Relaxed structures: HfZrSe2Te2

A uniaxial stress strained a sheet of HfZrSe2Te2 along a shortest lattice vector. Positive strain is tensile. The atoms and the rest of the lattice relaxed, so that the only stress is the imposed one.

A sheet of HfZrSe2Te2, relaxed in PBE (GPAW):
6
Lattice="0 -6.7061 0 3.8704 0 0 0 0 16.7123" pbc="T T F"
Te 1.935 -5.606 6.508
Se 0 -2.214 6.839
Zr 1.935 -3.353 8.356
Hf 0 0 8.356
Se 0 -4.493 9.873
Te 1.935 -1.101 10.204

A sheet of HfZrSe2Te2, +1.5% uniaxial strain along a shortest lattice vector, relaxed in PBE (GPAW):
6
Lattice="0 -6.6868 0 3.928 0 0 0 0 16.7123" pbc="T T F"
Te 1.964 -5.6 6.518
Se 0 -2.217 6.85
Zr 1.964 -3.343 8.356
Hf 0 0 8.356
Se 0 -4.47 9.863
Te 1.964 -1.087 10.194

A sheet of HfZrSe2Te2, +3% uniaxial strain along a shortest lattice vector, relaxed in PBE (GPAW):
6
Lattice="0 -6.6681 0 3.9861 0 0 0 0 16.7123" pbc="T T F"
Te 1.993 -5.595 6.53
Se 0 -2.221 6.86
Zr 1.993 -3.334 8.356
Hf 0 0 8.356
Se 0 -4.447 9.852
Te 1.993 -1.073 10.182

A sheet of HfZrSe2Te2, +6% uniaxial strain along a shortest lattice vector, relaxed in PBE (GPAW):
6
Lattice="0 -6.6273 0 4.1022 0 0 0 0 16.7123" pbc="T T F"
Te 2.051 -5.581 6.552
Se 0 -2.226 6.881
Zr 2.051 -3.314 8.356
Hf 0 0 8.356
Se 0 -4.401 9.832
Te 2.051 -1.046 10.161

A sheet of HfZrSe2Te2, +6% uniaxial strain along a shortest lattice vector, other dimensions held, relaxed in PBE (GPAW):
6
Lattice="0 -6.7061 0 4.1022 0 0 0 0 16.7123" pbc="T T F"
Te 2.051 -5.64 6.562
Se 0 -2.244 6.893
Zr 2.051 -3.353 8.356
Hf 0 0 8.356
Se 0 -4.462 9.819
Te 2.051 -1.066 10.151
